Relaxed structures: CoPt

The outermost plane of Pt on both faces of a (110) film of CoPt was replaced by Al, Si or Pd. The film has 12 atoms in its cell. They relaxed, at the in-plane lattice that an earlier step gave it.

A (110) film of CoPt, about 11 Å thick, spin-polarized, relaxed in PBEsol (VASP):
12
Lattice="3.6635 0 0 0 3.7556 0 0 0 22.3907" pbc="T T F"
Pt 1.832 0 6.513
Co 0 1.878 6.611
Co 0 0 8.302
Pt 1.832 1.878 8.387
Pt 1.832 0 10.254
Co 0 1.878 10.29
Co 0 0 12.1
Pt 1.832 1.878 12.137
Pt 1.832 0 14.004
Co 0 1.878 14.089
Co 0 0 15.78
Pt 1.832 1.878 15.878

A (110) film of CoPt, about 11 Å thick, spin-polarized, relaxed in PBE (SIESTA):
12
Lattice="3.6635 0 0 0 3.7556 0 0 0 22.3907" pbc="T T F"
Pt 1.832 0 6.356
Co 0 1.878 6.454
Co 0 0 8.217
Pt 1.832 1.878 8.302
Pt 1.832 0 10.223
Co 0 1.878 10.254
Co 0 0 12.137
Pt 1.832 1.878 12.167
Pt 1.832 0 14.089
Co 0 1.878 14.174
Co 0 0 15.936
Pt 1.832 1.878 16.035

A (110) film of CoPt, about 11 Å thick, with Al for the outermost Pt, spin-polarized, relaxed in PBEsol (VASP):
12
Lattice="3.6635 0 0 0 3.7556 0 0 0 22.3657" pbc="T T F"
Al 1.832 0 6.594
Co 0 1.878 6.661
Pt 1.832 1.878 8.345
Co 0 0 8.385
Pt 1.832 0 10.252
Co 0 1.878 10.258
Co 0 0 12.108
Pt 1.832 1.878 12.114
Pt 1.832 0 14.021
Co 0 1.878 13.981
Co 0 0 15.705
Al 1.832 1.878 15.772

A (110) film of CoPt, about 11 Å thick, with Al for the outermost Pt, spin-polarized, relaxed in PBE (SIESTA):
12
Lattice="3.6635 0 0 0 3.7556 0 0 0 22.3657" pbc="T T F"
Al 1.832 0 6.424
Co 0 1.878 6.489
Co 0 0 8.3
Pt 1.832 1.878 8.257
Pt 1.832 0 10.219
Co 0 1.878 10.219
Co 0 0 12.147
Pt 1.832 1.878 12.147
Pt 1.832 0 14.108
Co 0 1.878 14.066
Co 0 0 15.877
Al 1.832 1.878 15.942

A (110) film of CoPt, about 11 Å thick, with Si for the outermost Pt, spin-polarized, relaxed in PBEsol (VASP):
12
Lattice="3.6635 0 0 0 3.7556 0 0 0 22.3657" pbc="T T F"
Co 0 1.878 6.617
Si 1.832 0 6.771
Co 0 0 8.331
Pt 1.832 1.878 8.359
Pt 1.832 0 10.261
Co 0 1.878 10.265
Co 0 0 12.101
Pt 1.832 1.878 12.105
Pt 1.832 0 14.007
Co 0 1.878 14.035
Si 1.832 1.878 15.595
Co 0 0 15.749

A (110) film of CoPt, about 11 Å thick, with Si for the outermost Pt, spin-polarized, relaxed in PBE (SIESTA):
12
Lattice="3.6635 0 0 0 3.7556 0 0 0 22.3657" pbc="T T F"
Co 0 1.878 6.457
Si 1.832 0 6.601
Co 0 0 8.255
Pt 1.832 1.878 8.271
Pt 1.832 0 10.226
Co 0 1.878 10.224
Co 0 0 12.142
Pt 1.832 1.878 12.14
Pt 1.832 0 14.095
Co 0 1.878 14.111
Si 1.832 1.878 15.764
Co 0 0 15.909

A (110) film of CoPt, about 11 Å thick, with Pd for the outermost Pt, spin-polarized, relaxed in PBEsol (VASP):
12
Lattice="3.6635 0 0 0 3.7556 0 0 0 22.3657" pbc="T T F"
Pd 1.832 0 6.466
Co 0 1.878 6.677
Co 0 0 8.291
Pt 1.832 1.878 8.372
Pt 1.832 0 10.238
Co 0 1.878 10.278
Co 0 0 12.088
Pt 1.832 1.878 12.127
Pt 1.832 0 13.993
Co 0 1.878 14.075
Co 0 0 15.689
Pd 1.832 1.878 15.899
